Relaxed structures: Na2CdSiO4

In Na2CdSiO4, one Si atom in 4 was replaced by Ga, Ge or In. All runs used one cell of 32 atoms, in which the atoms and the lattice relaxed.

Na2CdSiO4 (C2221), relaxed in PBEsol (VASP):
{"group": "C222_1", "cell": {"a": 7.856, "b": 8.211, "c": 7.061}, "sites": [["Cd", "4b", 0, 0.3073, 0.75], ["Na", "4a", 0.1876, 0, 0.5], ["Na", "4b", 0, 0.3045, 0.25], ["O", "8c", 0.0628, 0.1616, 0.9925], ["O", "8c", 0.1964, 0.4927, 0.695], ["Si", "4a", 0.1881, 0, 0]]}

Ga substituting for Si in Na2CdSiO4 (C2221), 1 in 4, spin-polarized, relaxed in r2SCAN (VASP):
32
Lattice="0 7.8455 0 -8.1451 0 0.0212 4.0543 -3.9227 7.1634" pbc="T T T"
Cd -1.471 3.949 0.039
Na -2.559 7.788 0.008
O -4.229 1.443 0.236
O 0.028 5.532 0.415
O -2.635 3.551 1.747
O -6.828 -0.439 1.82
O -1.326 -0.439 1.788
Na -0.005 1.542 1.794
Ga -4.077 2.392 1.804
Na -4.077 5.405 1.804
Si -0.005 6.424 1.794
O -5.519 3.551 1.862
O -0.037 5.532 3.172
O -3.925 1.443 3.372
Cd 1.462 3.949 3.548
Na -5.595 -0.057 3.6
Cd -2.383 -0.075 3.654
Na -1.704 3.972 3.695
O -3.951 -1.625 3.995
O -0.032 2.398 4.041
O -1.042 0.264 5.305
O 2.472 4.688 5.333
Si -4.175 -2.464 5.387
Na 0.349 -1.56 5.369
O 1.574 0.765 5.418
Si 0.075 1.459 5.385
Na -4.449 2.363 5.403
O -3.058 4.187 5.466
O -4.068 -1.525 6.731
O -0.149 2.298 6.776
Na -2.396 0.05 7.076
Cd -1.717 3.847 7.118

Ga substituting for Si in Na2CdSiO4 (C2221), 1 in 4, spin-polarized, relaxed in PBEsol (VASP):
32
Lattice="0 7.8782 0 -8.1592 0 0.02 4.0624 -3.9391 7.1773" pbc="T T T"
Cd -1.498 3.965 0.043
Na -2.56 7.821 0.007
O -4.23 1.447 0.237
O 0.002 5.541 0.41
O -2.638 3.552 1.749
O -6.835 -0.454 1.805
O -1.333 -0.454 1.809
Na -0.004 1.547 1.797
Ga -4.084 2.393 1.807
Na -4.084 5.411 1.807
Si -0.004 6.436 1.797
O -5.529 3.552 1.864
O -0.011 5.541 3.183
O -3.937 1.447 3.376
Na -5.608 -0.058 3.606
Cd -2.405 -0.057 3.647
Cd 1.489 3.965 3.551
Na -1.701 3.991 3.699
O -3.942 -1.626 4
O -0.006 2.423 4.042
O -1.071 0.287 5.294
O 2.492 4.689 5.335
Si -4.174 -2.464 5.4
Na 0.317 -1.557 5.381
O 1.561 0.75 5.436
Si 0.068 1.475 5.391
Na -4.422 2.382 5.41
O -3.035 4.226 5.497
O -4.099 -1.516 6.749
O -0.163 2.314 6.791
Na -2.404 0.052 7.092
Cd -1.7 3.883 7.144

Ge substituting for Si in Na2CdSiO4 (C2221), 1 in 4, relaxed in r2SCAN (VASP):
32
Lattice="0 7.8602 0 -8.2329 0 -0.0006 4.1169 -3.9301 7.0943" pbc="T T T"
O -4.154 1.491 0.298
O -0.047 5.515 0.4
O -6.912 -0.464 1.726
O -2.71 3.52 1.743
O -1.32 -0.464 1.821
Na 0 1.505 1.774
Ge -4.116 2.451 1.773
O -5.522 3.52 1.804
Na -4.116 5.419 1.773
Si 0 6.415 1.774
O 0.047 5.515 3.147
O -4.078 1.491 3.249
Na -5.733 -0.054 3.556
Cd -2.515 -0.048 3.567
Cd 1.557 3.947 3.571
Na -1.587 3.961 3.583
O -4.062 -1.583 3.941
O 0.04 2.385 3.965
Si -4.122 -2.471 5.32
Na 0.032 -1.471 5.307
O -1.298 0.46 5.269
Si 0.007 1.459 5.32
Na -4.148 2.459 5.334
O 2.776 4.427 5.283
O 1.341 0.497 5.358
O -2.818 4.39 5.371
O -4.156 -1.545 6.676
O -0.054 2.347 6.7
Na -2.528 0.031 7.057
Cd 2.56 0.017 7.07
Cd -1.6 3.883 7.074
Na 1.617 3.876 7.085

Ge substituting for Si in Na2CdSiO4 (C2221), 1 in 4, relaxed in PBEsol (VASP):
32
Lattice="0 7.8901 0 -8.2409 0 -0.0012 4.1215 -3.945 7.1095" pbc="T T T"
O -4.173 1.49 0.296
O -0.061 5.521 0.395
O -6.914 -0.479 1.721
O -2.712 3.523 1.737
O -1.327 -0.479 1.833
Na 0 1.505 1.777
Ge -4.12 2.449 1.777
O -5.528 3.523 1.816
Na -4.12 5.439 1.777
Si 0 6.423 1.777
O 0.062 5.521 3.159
O -4.067 1.49 3.257
Na -5.739 -0.05 3.565
Cd -2.512 -0.044 3.571
Na -1.593 3.972 3.588
Cd 1.567 3.96 3.578
O -4.05 -1.576 3.945
O 0.057 2.403 3.965
Si -4.124 -2.468 5.332
Na 0.027 -1.472 5.315
O -1.307 0.475 5.269
Si 0.006 1.477 5.331
Na -4.146 2.473 5.348
O 2.777 4.452 5.283
O 1.345 0.507 5.381
O -2.812 4.42 5.394
O -4.176 -1.542 6.698
O -0.069 2.369 6.718
Na -2.525 0.027 7.074
Cd 2.555 0.015 7.086
Cd -1.606 3.901 7.092
Na 1.62 3.895 7.098

In substituting for Si in Na2CdSiO4 (C2221), 1 in 4, spin-polarized, relaxed in r2SCAN (VASP):
32
Lattice="0 7.8392 0 -8.1335 0 0.0304 4.0407 -3.9196 7.2852" pbc="T T T"
Cd -1.418 3.994 0.026
O -4.255 1.315 0.063
O 0.048 5.618 0.436
O -1.331 -0.355 1.811
Na -0.007 1.659 1.825
In -4.073 2.266 1.84
O -2.487 3.559 1.777
Na -4.073 5.335 1.84
Si -0.007 6.501 1.825
O -6.816 -0.355 1.869
O -5.66 3.559 1.904
O -0.061 5.618 3.214
O -3.891 1.315 3.618
Cd 1.405 3.994 3.624
Na -5.62 -0.123 3.725
Cd -2.301 -0.18 3.758
Na -1.719 4.01 3.786
O -3.916 -1.684 4.031
O -0.067 2.447 4.2
Na 0.384 -1.571 5.445
O -0.996 0.231 5.414
O 2.427 4.752 5.405
Si -4.182 -2.456 5.464
O 1.601 0.833 5.53
Si 0.077 1.464 5.501
Na -4.49 2.349 5.521
O -3.11 4.15 5.552
O -4.038 -1.473 6.766
O -0.19 2.236 6.935
Na -2.387 0.09 7.18
Cd -1.805 3.739 7.208
Na 1.514 3.797 7.241

In substituting for Si in Na2CdSiO4 (C2221), 1 in 4, spin-polarized, relaxed in PBEsol (VASP):
32
Lattice="0 7.9161 0 -8.1456 0 0.0313 4.0459 -3.9581 7.2775" pbc="T T T"
Cd -1.446 4.032 0.035
O -4.26 1.327 0.071
O 0.027 5.643 0.428
O -1.336 -0.393 1.819
Na -0.007 1.638 1.823
In -4.08 2.303 1.839
O -2.51 3.63 1.783
Na -4.08 5.409 1.839
Si -0.007 6.529 1.823
O -6.823 -0.393 1.859
O -5.649 3.63 1.895
O -0.04 5.643 3.219
O -3.9 1.327 3.607
Cd 1.433 4.032 3.612
Cd -2.332 -0.154 3.734
Na -5.616 -0.129 3.723
Na -1.719 4.055 3.796
O -3.902 -1.696 4.044
O -0.031 2.473 4.166
Na 0.356 -1.591 5.444
O -1.003 0.248 5.371
O 2.425 4.797 5.394
Si -4.192 -2.474 5.474
O 1.607 0.839 5.53
Si 0.079 1.484 5.481
Na -4.469 2.367 5.512
O -3.11 4.206 5.585
O -4.082 -1.485 6.79
O -0.212 2.262 6.912
Na -2.394 0.097 7.16
Cd -1.781 3.804 7.221
Na 1.503 3.829 7.232
